Relaxed structures: ScNbO4

In ScNbO4, one Sc atom in 4 was replaced by Ru or Au. All runs used one cell of 24 atoms, in which the atoms and the lattice relaxed.

ScNbO4 (P2/c), relaxed in HSE12s:
{"group": "P2/c", "cell": {"a": 4.791, "b": 5.647, "c": 5.07, "beta": 91.28}, "sites": [["Nb", "2f", 0.5, 0.3187, 0.25], ["O", "4g", 0.2361, 0.1163, 0.0949], ["O", "4g", 0.2833, 0.3935, 0.5621], ["Sc", "2e", 0, 0.1805, 0.75]]}

Ru substituting for Sc in ScNbO4 (P2/c), 1 in 4, spin-polarized, relaxed in HSE06:
24
Lattice="-4.7203 0 -5.1095 4.8124 0 -5.0501 4.7663 -5.6704 0.0297" pbc="T T T"
Nb 2.464 -3.847 -8.875
Sc 0.074 -0.972 -8.823
O 3.71 -4.963 -8.048
O 3.495 -2.185 -7.962
O 1.407 -3.421 -7.28
O 1.209 -0.653 -7.086
Ru 4.824 -4.831 -6.32
Nb 2.522 -1.84 -6.332
O -1.094 -0.653 -5.614
O 3.712 -0.668 -5.506
O 3.5 -3.493 -5.446
O -1.292 -3.421 -5.419
O 1.425 -2.237 -4.736
O 6.153 -2.185 -4.678
O 1.166 -4.999 -4.587
O 5.938 -4.963 -4.592
Sc 0.042 -0.972 -3.877
Nb 2.418 -3.86 -3.795
O 3.67 -4.999 -3.003
O 3.411 -2.237 -2.854
O 1.335 -3.493 -2.144
O 1.124 -0.668 -2.084
Nb 2.314 -1.84 -1.258
Sc 4.778 -4.646 -1.24

Ru substituting for Sc in ScNbO4 (P2/c), 1 in 4, spin-polarized, relaxed in PBEsol:
24
Lattice="-4.7385 0 -5.1124 4.7903 0 -5.0155 4.7644 -5.6649 0.0484" pbc="T T T"
Nb 2.428 -3.841 -8.838
Sc 0.034 -0.952 -8.765
O 3.681 -4.943 -7.971
O 3.479 -2.186 -7.951
O 1.375 -3.413 -7.234
O 1.199 -0.645 -7.039
Ru 4.797 -4.845 -6.282
Nb 2.521 -1.842 -6.308
O -1.134 -0.645 -5.621
O 3.498 -3.508 -5.437
O -1.31 -3.413 -5.426
O 3.703 -0.664 -5.449
O 1.411 -2.239 -4.706
O 1.143 -5.003 -4.572
O 5.913 -4.943 -4.592
O 6.115 -2.186 -4.612
Sc 0.031 -0.952 -3.895
Nb 2.402 -3.854 -3.774
O 3.66 -5.003 -2.976
O 3.392 -2.239 -2.841
O 1.305 -3.508 -2.11
O 1.1 -0.664 -2.099
Sc 4.771 -4.65 -1.218
Nb 2.282 -1.842 -1.239

Ru substituting for Sc in ScNbO4 (P2/c), 1 in 4, spin-polarized, relaxed in r2SCAN:
24
Lattice="-4.7447 0 -5.1307 4.8155 0 -5.051 4.7801 -5.6868 0.0399" pbc="T T T"
Nb 2.452 -3.863 -8.889
Sc 0.052 -0.973 -8.835
O 3.703 -4.979 -8.046
O 3.499 -2.194 -7.979
O 1.392 -3.428 -7.286
O 1.203 -0.65 -7.1
Ru 4.824 -4.847 -6.324
Nb 2.523 -1.839 -6.343
O -1.114 -0.65 -5.628
O 3.509 -3.506 -5.456
O 3.714 -0.662 -5.499
O -1.304 -3.428 -5.441
O 1.417 -2.245 -4.741
O 6.15 -2.194 -4.669
O 1.159 -5.021 -4.6
O 5.945 -4.979 -4.602
Sc 0.037 -0.973 -3.892
Nb 2.417 -3.877 -3.798
O 3.674 -5.021 -2.996
O 3.416 -2.245 -2.855
O 1.324 -3.506 -2.14
O 1.119 -0.662 -2.097
Nb 2.31 -1.839 -1.253
Sc 4.789 -4.657 -1.233

Ru substituting for Sc in ScNbO4 (P2/c), 1 in 4, spin-polarized, relaxed in r2SCAN+D3(BJ):
24
Lattice="-4.7364 0 -5.1186 4.804 0 -5.0362 4.7702 -5.6689 0.0412" pbc="T T T"
Nb 2.444 -3.854 -8.865
Sc 0.049 -0.973 -8.812
O 3.693 -4.966 -8.021
O 3.493 -2.192 -7.956
O 1.384 -3.412 -7.268
O 1.2 -0.644 -7.083
Ru 4.812 -4.83 -6.306
Nb 2.517 -1.831 -6.325
O -1.115 -0.644 -5.61
O 3.703 -0.654 -5.479
O 3.504 -3.491 -5.44
O -1.3 -3.412 -5.426
O 1.41 -2.242 -4.729
O 6.131 -2.192 -4.655
O 1.157 -5.012 -4.591
O 5.931 -4.966 -4.59
Sc 0.035 -0.973 -3.882
Nb 2.41 -3.869 -3.787
O 3.664 -5.012 -2.983
O 3.41 -2.242 -2.846
O 1.317 -3.491 -2.135
O 1.117 -0.654 -2.096
Sc 4.779 -4.64 -1.228
Nb 2.304 -1.831 -1.249

Ru substituting for Sc in ScNbO4 (P2/c), 1 in 4, spin-polarized, relaxed in HSE12s:
24
Lattice="-4.6975 0 -5.0884 4.8047 0 -5.0437 4.7511 -5.6409 0.0223" pbc="T T T"
Nb 2.469 -3.826 -8.854
Sc 0.088 -0.97 -8.808
O 3.712 -4.94 -8.037
O 3.491 -2.177 -7.94
O 1.415 -3.401 -7.267
O 1.212 -0.649 -7.072
Ru 4.818 -4.801 -6.31
Nb 2.516 -1.831 -6.319
O -1.078 -0.649 -5.593
O 3.705 -0.661 -5.502
O 3.493 -3.47 -5.432
O -1.281 -3.401 -5.398
O 1.427 -2.228 -4.728
O 6.145 -2.177 -4.68
O 1.168 -4.974 -4.575
O 5.924 -4.94 -4.584
Sc 0.046 -0.97 -3.857
Nb 2.416 -3.838 -3.788
O 3.663 -4.974 -3.001
O 3.405 -2.228 -2.849
O 1.339 -3.47 -2.145
O 1.127 -0.661 -2.075
Nb 2.315 -1.831 -1.257
Sc 4.764 -4.623 -1.244

Au substituting for Sc in ScNbO4 (P2/c), 1 in 4, spin-polarized, relaxed in HSE06:
24
Lattice="-4.73 0 -5.1127 4.8797 0 -5.1066 4.8049 -5.7207 0.0031" pbc="T T T"
Nb 2.533 -3.854 -8.94
Sc 0.117 -1.023 -8.949
O 3.774 -5.053 -8.205
O 3.567 -2.235 -7.998
O 1.481 -3.473 -7.323
O 1.277 -0.71 -7.225
Au 4.898 -4.81 -6.384
Nb 2.537 -1.844 -6.377
O 3.761 -0.662 -5.602
O -1.294 -3.473 -5.451
O -1.09 -0.71 -5.549
O 3.53 -3.44 -5.423
O 1.443 -2.234 -4.788
O 6.23 -2.235 -4.77
O 6.023 -5.053 -4.563
O 1.203 -5.031 -4.624
Nb 2.459 -3.899 -3.831
Sc 0.07 -1.023 -3.825
O 3.714 -5.031 -3.037
O 3.474 -2.234 -2.873
O 1.387 -3.44 -2.238
O 1.156 -0.662 -2.06
Sc 4.824 -4.675 -1.274
Nb 2.381 -1.844 -1.285

Au substituting for Sc in ScNbO4 (P2/c), 1 in 4, spin-polarized, relaxed in r2SCAN:
24
Lattice="-4.7485 0 -5.1293 4.8914 0 -5.1163 4.82 -5.733 0.0065" pbc="T T T"
Nb 2.535 -3.87 -8.962
Sc 0.109 -1.034 -8.979
O 3.778 -5.077 -8.222
O 3.581 -2.245 -8.013
O 1.475 -3.477 -7.34
O 1.279 -0.703 -7.257
Au 4.909 -4.813 -6.397
Nb 2.537 -1.837 -6.391
O 3.768 -0.65 -5.608
O -1.296 -3.477 -5.467
O -1.1 -0.703 -5.55
O 3.542 -3.439 -5.43
O 1.437 -2.241 -4.801
O 6.238 -2.245 -4.781
O 1.201 -5.054 -4.642
O 6.04 -5.077 -4.572
Nb 2.464 -3.919 -3.839
Sc 0.069 -1.034 -3.828
O 3.726 -5.054 -3.036
O 3.49 -2.241 -2.877
O 1.385 -3.439 -2.248
O 1.159 -0.65 -2.07
Sc 4.838 -4.679 -1.274
Nb 2.39 -1.837 -1.286

Au substituting for Sc in ScNbO4 (P2/c), 1 in 4, spin-polarized, relaxed in r2SCAN+D3(BJ):
24
Lattice="-4.7384 0 -5.1154 4.8818 0 -5.1032 4.8101 -5.711 0.0061" pbc="T T T"
Sc 0.109 -1.035 -8.957
Nb 2.531 -3.858 -8.938
O 3.77 -5.064 -8.198
O 3.577 -2.241 -7.989
O 1.469 -3.458 -7.323
O 1.278 -0.693 -7.242
Au 4.9 -4.791 -6.381
Nb 2.531 -1.826 -6.375
O 3.76 -0.64 -5.591
O -1.29 -3.458 -5.45
O -1.099 -0.693 -5.531
O 3.541 -3.422 -5.413
O 1.431 -2.238 -4.791
O 6.222 -2.241 -4.772
O 6.029 -5.064 -4.563
O 1.2 -5.042 -4.633
Nb 2.459 -3.908 -3.829
Sc 0.07 -1.035 -3.816
O 3.718 -5.042 -3.025
O 3.487 -2.238 -2.867
O 1.377 -3.422 -2.245
O 1.158 -0.64 -2.067
Sc 4.828 -4.657 -1.271
Nb 2.386 -1.826 -1.283

Au substituting for Sc in ScNbO4 (P2/c), 1 in 4, spin-polarized, relaxed in HSE12s:
24
Lattice="-4.7098 0 -5.0919 4.8674 0 -5.0937 4.7886 -5.6882 -0.0009" pbc="T T T"
Nb 2.532 -3.832 -8.913
Sc 0.126 -1.014 -8.919
O 3.769 -5.025 -8.179
O 3.558 -2.224 -7.973
O 1.484 -3.451 -7.303
O 1.278 -0.702 -7.197
Au 4.887 -4.781 -6.367
Nb 2.532 -1.835 -6.358
O 3.753 -0.658 -5.588
O -1.081 -0.702 -5.535
O -1.287 -3.451 -5.429
O 3.522 -3.422 -5.408
O 1.443 -2.225 -4.775
O 6.216 -2.224 -4.761
O 1.202 -5.005 -4.608
O 6.006 -5.025 -4.555
Nb 2.453 -3.873 -3.82
Sc 0.071 -1.014 -3.813
O 3.704 -5.005 -3.032
O 3.464 -2.225 -2.865
O 1.385 -3.422 -2.232
O 1.154 -0.658 -2.053
Sc 4.808 -4.652 -1.274
Nb 2.375 -1.835 -1.282
